Computed properties of HfTi2Pt4Sb4 (Ama2)

This crystal was derived from HfTi2Pt4Sb4 (I-42m) by rearranging the Ti and Hf atoms into a pattern of space group Ama2.

Method
VASP relaxed the cell in HSE06, with PBE PAW potentials (Ti_sv, Sb_GW, Hf_pv, Pt), a 450 eV cutoff, Gaussian smearing of 0.02 eV, 25% exact exchange screened at 0.2 1/Å, and energies, forces and stresses corrected to twice the k-points along each axis by r2SCAN's change. A copy was also relaxed with r2SCAN (VASP) and the machine-learned potential PET-OMat-S.

Computing times, on virtual CPUs of a shared Intel Xeon server
Method | k-points | One run
HSE06 (VASP) | 2×2×2 | 32 min on 16 CPUs
r2SCAN (VASP) | 3×3×3 | 3.4 min on 6 CPUs
TPSS (VASP) | 3×3×3 | 10 min on 4 CPUs
OFR2 (VASP) | 3×3×3 | 8.3 min on 2 CPUs
DD-RSH-CAM (VASP) | 2×2×2 | 18 min on 16 CPUs
PET-OMat-S | n/a | under 1 s on 1 CPU
One run is the wall time to compute the 22-atom cell from scratch, at fixed geometry with those k-points, plus any analysis of its bands, orbitals and charges, which differs between methods. One run of DD-RSH-CAM (VASP) leaves out the run for its permittivity. Semilocal runs correct the energies, forces and stresses of HSE06 (VASP) for a coarse k-mesh, and a single run's time leaves them out.

Spin-orbit coupling is left out of the properties listed below, though the crystal holds Pt and Sb. The HSE06 k-mesh is coarse, which can put its gap about 0.05 eV off.

Properties
Property | HSE06 | r2SCAN | PET-OMat-S
Band gap (eV) | 1.35 | 0.99 | n/a
Formation energy (eV/atom) | −0.998 | −0.915 | −0.754
Volume per atom (Å³) | 21.53 | 21.85 | 22.26
Bulk modulus (GPa) | n/a | n/a | 114

In HSE06 the gap is nearly direct in this ordered cell.

Stability
At 0 K, PET-OMat-S finds no imaginary vibration at the zone centre.

Structure
{"space_group": "Ama2 (No. 40)", "abc_angstrom": [8.801, 8.8, 12.232], "angles": [90, 90, 90], "sites": [["Ti", "4a", 0, 0, 0.5006], ["Hf", "4a", 0, 0, 0.9998], ["Sb", "4a", 0, 0, 0.2519], ["Sb", "4a", 0, 0, 0.7484], ["Sb", "4b", 0.25, 0.2526, 0.018], ["Sb", "4b", 0.25, 0.2483, 0.4819], ["Ti", "4b", 0.25, 0.2497, 0.7499], ["Pt", "4b", 0.75, 0.0178, 0.3811], ["Pt", "4b", 0.25, 0.0189, 0.8773], ["Pt", "8c", 0.0183, 0.2469, 0.6205]]}